Relaxed structures: Mg2C3

In Mg2C3, one C atom in 18 (2-fold site) was replaced by F or Cl. All runs used one cell of 30 atoms, in which the atoms and the lattice relaxed.

Mg2C3 (P21/c), relaxed in HSE06 (VASP):
{"group": "P2_1/c", "cell": {"a": 3.716, "b": 6.395, "c": 6.444, "beta": 125.2}, "sites": [["C", "2a", 0, 0, 0], ["C", "4e", 0.2063, 0.1173, 0.2063], ["Mg", "4e", 0.3929, 0.7088, 0.893]]}

Mg2C3 (started in P21/c), relaxed in PBEsol (VASP):
{"group": "Pnnm", "cell": {"a": 5.267, "b": 6.391, "c": 3.707}, "sites": [["C", "2a", 0, 0, 0], ["C", "4g", 0.208, 0.8822, 0], ["Mg", "4g", 0.1086, 0.7087, 0.5]]}

Mg2C3 (started in P21/c), relaxed in r2SCAN (VASP):
{"group": "Pnnm", "cell": {"a": 5.259, "b": 6.391, "c": 3.711}, "sites": [["C", "2a", 0, 0, 0], ["C", "4g", 0.2075, 0.8825, 0], ["Mg", "4g", 0.1086, 0.7088, 0.5]]}

F substituting for C (2-fold site) in Mg2C3 (P21/c), 1 in 18, spin-polarized, relaxed in HSE06 (VASP):
30
Lattice="-0.0528 -6.4281 0.0109 -5.3065 -0.0362 -3.6805 5.3187 0.0549 -7.3771" pbc="T T T"
F 0.021 -0.032 -10.12
Mg -0.599 -4.556 -9.319
Mg 0.537 -1.939 -9.274
C 1.545 -3.998 -9.223
C 4.095 -5.763 -7.55
Mg 3.174 -1.336 -7.467
C -1.134 -5.642 -7.412
Mg -2.083 -1.339 -7.395
C 1.039 -0.782 -7.416
C -0.025 -0.003 -7.405
Mg 1.937 -5.113 -7.334
C -3.731 -3.911 -5.569
C 2.616 -3.187 -5.567
C 3.713 -2.452 -5.58
Mg -0.614 -4.489 -5.549
C 1.514 -3.916 -5.542
C -2.664 -3.144 -5.532
C -1.58 -2.389 -5.508
Mg 0.545 -1.843 -5.53
Mg -3.214 -5.092 -3.753
C -4.161 -0.67 -3.774
C -0.011 -6.393 -3.713
C -1.097 -5.649 -3.721
Mg 2.067 -5.037 -3.71
C 1.124 -0.717 -3.685
Mg -2.012 -1.297 -3.626
C -2.674 -3.314 -1.869
C -1.587 -2.573 -1.894
Mg -0.468 -4.601 -1.837
Mg 0.465 -1.828 -1.817

F substituting for C (2-fold site) in Mg2C3 (P21/c), 1 in 18, spin-polarized, relaxed in PBEsol (VASP):
30
Lattice="-0.045 -6.4525 0.0083 -5.3087 -0.0315 -3.6644 5.3094 0.0457 -7.3282" pbc="T T T"
F -0.008 -0.027 -10.076
Mg -0.617 -4.555 -9.271
C 1.534 -4.029 -9.17
Mg 0.554 -1.956 -9.249
C 4.071 -5.789 -7.475
C -1.141 -5.655 -7.373
Mg -2.075 -1.338 -7.352
Mg 3.166 -1.347 -7.425
C 1.031 -0.795 -7.384
C -0.036 -0.003 -7.368
Mg 1.928 -5.145 -7.292
Mg -0.625 -4.494 -5.519
C -3.74 -3.932 -5.546
C 1.501 -3.929 -5.513
C -2.667 -3.157 -5.501
C 2.612 -3.195 -5.534
C 3.717 -2.455 -5.542
C -1.577 -2.391 -5.47
Mg 0.546 -1.855 -5.498
C -4.135 -0.691 -3.755
C -0.003 -6.419 -3.696
C -1.095 -5.667 -3.699
Mg -3.218 -5.126 -3.738
Mg 2.057 -5.062 -3.692
C 1.132 -0.724 -3.667
Mg -2.007 -1.298 -3.59
C -2.665 -3.333 -1.86
C -1.569 -2.587 -1.878
Mg -0.482 -4.619 -1.813
Mg 0.489 -1.848 -1.802

F substituting for C (2-fold site) in Mg2C3 (P21/c), 1 in 18, spin-polarized, relaxed in r2SCAN (VASP):
30
Lattice="-0.0447 -6.4254 0.0094 -5.3097 -0.0304 -3.6821 5.3112 0.0465 -7.3648" pbc="T T T"
F 0.001 -0.027 -10.103
Mg -0.609 -4.557 -9.321
Mg 0.54 -1.919 -9.294
C 1.538 -3.995 -9.217
C 4.053 -5.745 -7.532
Mg 3.163 -1.337 -7.456
C -1.14 -5.635 -7.402
Mg -2.076 -1.338 -7.387
C 1.029 -0.788 -7.41
C -0.037 -0.005 -7.394
Mg 1.907 -5.109 -7.33
C -3.738 -3.921 -5.567
C 2.614 -3.188 -5.56
C 3.716 -2.453 -5.571
Mg -0.622 -4.487 -5.543
C 1.504 -3.916 -5.536
C -2.668 -3.15 -5.526
C -1.58 -2.389 -5.499
Mg 0.548 -1.847 -5.527
C -4.121 -0.693 -3.79
C -0.001 -6.393 -3.71
C -1.09 -5.645 -3.714
Mg -3.212 -5.098 -3.747
Mg 2.061 -5.04 -3.708
C 1.129 -0.724 -3.686
Mg -1.99 -1.299 -3.615
C -2.666 -3.303 -1.869
C -1.571 -2.563 -1.884
Mg -0.481 -4.593 -1.833
Mg 0.491 -1.843 -1.82

Cl substituting for C (2-fold site) in Mg2C3 (P21/c), 1 in 18, spin-polarized, relaxed in HSE06 (VASP):
30
Lattice="0.0366 -6.4857 -0.0029 -5.3157 0.0287 -3.7319 5.311 -0.0336 -7.457" pbc="T T T"
Mg -0.576 -4.58 -9.283
C 1.545 -3.97 -9.3
C 2.639 -3.23 -9.304
Mg 0.533 -1.863 -9.294
Mg 2.021 -5.128 -7.458
C -0.011 -6.485 -7.405
C -1.087 -5.718 -7.416
C 4.111 -5.635 -7.36
Mg 3.113 -1.364 -7.405
Mg -2.095 -1.336 -7.436
C 1.026 -0.767 -7.404
Mg -0.544 -4.597 -5.574
C -3.714 -4.016 -5.556
C 1.565 -4.004 -5.567
C -2.626 -3.261 -5.57
C 2.647 -3.246 -5.569
C -1.546 -2.503 -5.584
C 3.728 -2.485 -5.564
Mg 0.561 -1.909 -5.56
C 0.052 -6.484 -3.706
C -1.01 -5.698 -3.7
Mg 2.104 -5.156 -3.705
Mg -3.13 -5.128 -3.651
Mg -2.018 -1.34 -3.727
C 1.078 -0.786 -3.7
C -4.103 -0.804 -3.633
Mg -0.603 -4.47 -1.878
Mg 0.657 -2.006 -1.872
C -1.571 -2.457 -1.842
Cl -0.038 -0.009 -0.646

Cl substituting for C (2-fold site) in Mg2C3 (P21/c), 1 in 18, spin-polarized, relaxed in PBEsol (VASP):
30
Lattice="0.0419 -6.4947 0.0013 -5.3141 0.0356 -3.7171 5.3101 -0.0332 -7.4283" pbc="T T T"
Mg -0.583 -4.575 -9.253
C 1.54 -3.967 -9.26
C 2.643 -3.222 -9.263
Mg 0.542 -1.861 -9.256
C -0.009 -6.488 -7.372
C -1.093 -5.716 -7.389
Mg 2.011 -5.134 -7.428
Mg -2.085 -1.329 -7.403
Mg 3.125 -1.346 -7.367
C 1.03 -0.767 -7.373
C 4.1 -5.643 -7.34
Mg -0.552 -4.599 -5.55
C -1.536 -2.501 -5.561
C -3.718 -4.027 -5.527
C 1.557 -4.012 -5.543
C -2.622 -3.267 -5.544
C 2.648 -3.25 -5.547
C 3.738 -2.486 -5.539
Mg 0.571 -1.914 -5.538
C 0.058 -6.492 -3.686
C -1.009 -5.697 -3.68
Mg 2.096 -5.166 -3.69
Mg -1.998 -1.336 -3.71
C 1.085 -0.793 -3.683
Mg -3.131 -5.136 -3.627
C -4.086 -0.808 -3.623
Mg -0.615 -4.466 -1.859
Mg 0.674 -2.017 -1.859
C -1.558 -2.444 -1.825
Cl -0.027 -0.004 -0.668

Cl substituting for C (2-fold site) in Mg2C3 (P21/c), 1 in 18, spin-polarized, relaxed in r2SCAN (VASP):
30
Lattice="0.0413 -6.483 -0.001 -5.3111 0.0337 -3.7301 5.3049 -0.0355 -7.4511" pbc="T T T"
Mg -0.589 -4.571 -9.277
C 1.536 -3.973 -9.296
C 2.636 -3.234 -9.297
Mg 0.544 -1.866 -9.283
Mg 2.004 -5.124 -7.452
C -0.01 -6.479 -7.399
C -1.089 -5.708 -7.411
C 4.09 -5.632 -7.353
Mg 3.12 -1.356 -7.402
Mg -2.085 -1.33 -7.43
C 1.026 -0.767 -7.399
Mg -0.55 -4.591 -5.569
C -3.714 -4.01 -5.553
C 1.559 -4 -5.563
C -2.621 -3.254 -5.567
C 2.646 -3.24 -5.567
C -1.536 -2.496 -5.581
C 3.732 -2.479 -5.561
Mg 0.57 -1.906 -5.556
C 0.057 -6.48 -3.706
C -1.008 -5.69 -3.698
Mg 2.095 -5.152 -3.702
Mg -3.129 -5.126 -3.651
Mg -1.996 -1.341 -3.721
C 1.082 -0.788 -3.697
C -4.079 -0.812 -3.627
Mg -0.607 -4.474 -1.867
Mg 0.665 -2.002 -1.862
C -1.563 -2.457 -1.836
Cl -0.03 -0.007 -0.644
